Crystal record: C2H8Cl2N4S2Zn (P-1)

C2H8Cl2N4S2Zn was built from C2H8Cl2N4O2Zn (P-1) by replacing O by S.

Method
Structure relaxed by HSE06+D3 in the program VASP. Relaxed separately: r2SCAN+D3(BJ) (our DFT code).

Computing times, on virtual CPUs of a shared AMD EPYC server
Method | k-points | One run
HSE06+D3 (VASP) | 3×3×2 | not given
r2SCAN+D3(BJ) (our DFT code) | 4×4×2 | 1.8 min on 1 CPU
TM (VASP) | 4×4×2 | not given
mBJ (VASP) | 4×4×2 | not given
DD-RSH-CAM (VASP) | 2×2×1 | not given
One run is the wall time to compute the 38-atom cell from scratch, at fixed geometry with those k-points, plus any analysis of its bands, orbitals and charges, which differs between methods. One run of DD-RSH-CAM (VASP) leaves out the run for its permittivity. Semilocal runs correct the energies, forces and stresses of HSE06+D3 (VASP) for a coarse k-mesh, and a single run's time leaves them out.

An atom moved by 1.1 Å as the cell relaxed, so its bonds may not be those that it was built with. The formation energy's elemental references include diamond-cubic C and the S8 molecule. HSE06+D3 (VASP): In tests on layered crystals, this functional mostly had a layer's own lattice within 1%, but put the layers 2 to 3% too far apart. The HSE06+D3 k-mesh is coarse, which can put its gap about 0.05 eV off.

Structure
data_C2H8Cl2N4S2Zn
_symmetry_space_group_name_H-M 'P-1'
_symmetry_Int_Tables_number 2
_cell_length_a 6.804
_cell_length_b 7.178
_cell_length_c 11.948
_cell_angle_alpha 80.36
_cell_angle_beta 75.8
_cell_angle_gamma 65.25
loop_
_atom_site_label
_atom_site_fract_x
_atom_site_fract_y
_atom_site_fract_z
H1 0.2526 0.007 0.5938
H2 0.6898 0.2456 0.4275
H3 0.0184 0.6448 0.6168
H4 0.246 0.1835 0.3316
H5 0.1972 0.6327 0.0228
H6 0.0902 0.7557 0.1521
H7 0.3064 0.1309 0.0738
H8 0.0237 0.2886 0.1108
C1 0.011 0.0685 0.3591
C2 0.1281 0.1783 0.9518
N1 0.8004 0.1073 0.4002
N2 0.1549 0.2027 0.0531
N3 0.0835 0.2165 0.3515
N4 0.0661 0.7226 0.0786
S1 0.176 0.8255 0.3175
S2 0.3442 0.009 0.8605
Cl1 0.6397 0.4682 0.174
Cl2 0.3077 0.3271 0.5668
Zn1 0.4463 0.2509 0.7322

Stability
At 0 K, rVV10 in our DFT code finds no imaginary vibration at the zone centre.

Properties
Method | Band gap (eV) | Formation energy (eV/atom) | Volume per atom (Å³)
HSE06+D3 | 5.15 | n/a | 13.48
r2SCAN+D3(BJ) | 4.10 | −0.477 | 12.98

The hybrid DD-RSH-CAM in the program VASP disagrees on the band gap, giving 7.13 eV.